Relaxed structures: Ti2CoGa

In Ti2CoGa, one Co atom in 8 was replaced by Ni, Ru or Pd. All runs used one cell of 32 atoms, in which the atoms and the lattice relaxed.

Ti2CoGa (P4/mmm), relaxed in PBEsol:
{"group": "P4/mmm", "cell": {"a": 2.762, "c": 7.276}, "sites": [["Co", "1c", 0.5, 0.5, 0], ["Ga", "1d", 0.5, 0.5, 0.5], ["Ti", "2g", 0, 0, 0.2237]]}

Ti2CoGa (P4/mmm), relaxed in HSE06:
{"group": "P4/mmm", "cell": {"a": 2.76, "c": 7.429}, "sites": [["Co", "1c", 0.5, 0.5, 0], ["Ga", "1d", 0.5, 0.5, 0.5], ["Ti", "2g", 0, 0, 0.221]]}

Ti2CoGa (P4/mmm), relaxed in HSE12:
{"group": "P4/mmm", "cell": {"a": 2.76, "c": 7.405}, "sites": [["Co", "1c", 0.5, 0.5, 0], ["Ga", "1d", 0.5, 0.5, 0.5], ["Ti", "2g", 0, 0, 0.2215]]}

Ni substituting for Co in Ti2CoGa (P4/mmm), 1 in 8, relaxed in PBEsol:
{"group": "I4/mmm", "cell": {"a": 7.811, "c": 14.572}, "sites": [["Co", "2b", 0, 0, 0.5], ["Co", "4c", 0, 0.5, 0], ["Co", "8h", 0.2483, 0.2483, 0], ["Ga", "4d", 0, 0.5, 0.25], ["Ga", "4e", 0, 0, 0.2494], ["Ga", "8f", 0.25, 0.25, 0.25], ["Ni", "2a", 0, 0, 0], ["Ti", "16n", 0, 0.25, 0.3883], ["Ti", "16n", 0, 0.252, 0.113]]}

Ni substituting for Co in Ti2CoGa (P4/mmm), 1 in 8, relaxed in r2SCAN:
{"group": "I4/mmm", "cell": {"a": 7.83, "c": 14.789}, "sites": [["Co", "2b", 0, 0, 0.5], ["Co", "4c", 0, 0.5, 0], ["Co", "8h", 0.2486, 0.2486, 0], ["Ga", "4d", 0, 0.5, 0.25], ["Ga", "4e", 0, 0, 0.2494], ["Ga", "8f", 0.25, 0.25, 0.25], ["Ni", "2a", 0, 0, 0], ["Ti", "16n", 0, 0.2502, 0.3884], ["Ti", "16n", 0, 0.252, 0.1129]]}

Ru substituting for Co in Ti2CoGa (P4/mmm), 1 in 8, spin-polarized, relaxed in PBEsol:
{"group": "I4/mmm", "cell": {"a": 7.897, "c": 14.407}, "sites": [["Co", "2b", 0, 0, 0.5], ["Co", "4c", 0, 0.5, 0], ["Co", "8h", 0.2453, 0.2453, 0.5], ["Ga", "4d", 0, 0.5, 0.25], ["Ga", "4e", 0, 0, 0.2492], ["Ga", "8f", 0.25, 0.25, 0.25], ["Ru", "2a", 0, 0, 0], ["Ti", "16n", 0, 0.2485, 0.3878], ["Ti", "16n", 0, 0.2544, 0.1123]]}

Pd substituting for Co in Ti2CoGa (P4/mmm), 1 in 8, relaxed in PBEsol:
{"group": "I4/mmm", "cell": {"a": 7.837, "c": 14.635}, "sites": [["Co", "2b", 0, 0, 0.5], ["Co", "4c", 0, 0.5, 0], ["Co", "8h", 0.2496, 0.2496, 0.5], ["Ga", "4d", 0, 0.5, 0.25], ["Ga", "4e", 0, 0, 0.2478], ["Ga", "8f", 0.25, 0.25, 0.25], ["Pd", "2a", 0, 0, 0], ["Ti", "16n", 0, 0.2483, 0.3882], ["Ti", "16n", 0, 0.2583, 0.115]]}

Pd substituting for Co in Ti2CoGa (P4/mmm), 1 in 8, relaxed in r2SCAN:
{"group": "I4/mmm", "cell": {"a": 7.87, "c": 14.8}, "sites": [["Co", "2b", 0, 0, 0.5], ["Co", "4c", 0, 0.5, 0], ["Co", "8h", 0.2491, 0.2491, 0.5], ["Ga", "4d", 0, 0.5, 0.25], ["Ga", "4e", 0, 0, 0.2476], ["Ga", "8f", 0.25, 0.25, 0.25], ["Pd", "2a", 0, 0, 0], ["Ti", "16n", 0, 0.2485, 0.3882], ["Ti", "16n", 0, 0.2586, 0.1149]]}

Pd substituting for Co in Ti2CoGa (P4/mmm), 1 in 8, relaxed in HSE06:
{"group": "I4/mmm", "cell": {"a": 7.818, "c": 14.991}, "sites": [["Co", "2b", 0, 0, 0.5], ["Co", "4c", 0, 0.5, 0], ["Co", "8h", 0.2489, 0.2489, 0.5], ["Ga", "4d", 0, 0.5, 0.25], ["Ga", "4e", 0, 0, 0.2497], ["Ga", "8f", 0.25, 0.25, 0.25], ["Pd", "2a", 0, 0, 0], ["Ti", "16n", 0, 0.2502, 0.3908], ["Ti", "16n", 0, 0.2559, 0.115]]}

Pd substituting for Co in Ti2CoGa (P4/mmm), 1 in 8, relaxed in HSE12:
{"group": "I4/mmm", "cell": {"a": 7.816, "c": 14.958}, "sites": [["Co", "2b", 0, 0, 0.5], ["Co", "4c", 0, 0.5, 0], ["Co", "8h", 0.2488, 0.2488, 0.5], ["Ga", "4d", 0, 0.5, 0.25], ["Ga", "4e", 0, 0, 0.2502], ["Ga", "8f", 0.25, 0.25, 0.25], ["Pd", "2a", 0, 0, 0], ["Ti", "16n", 0, 0.2506, 0.3911], ["Ti", "16n", 0, 0.2551, 0.1153]]}
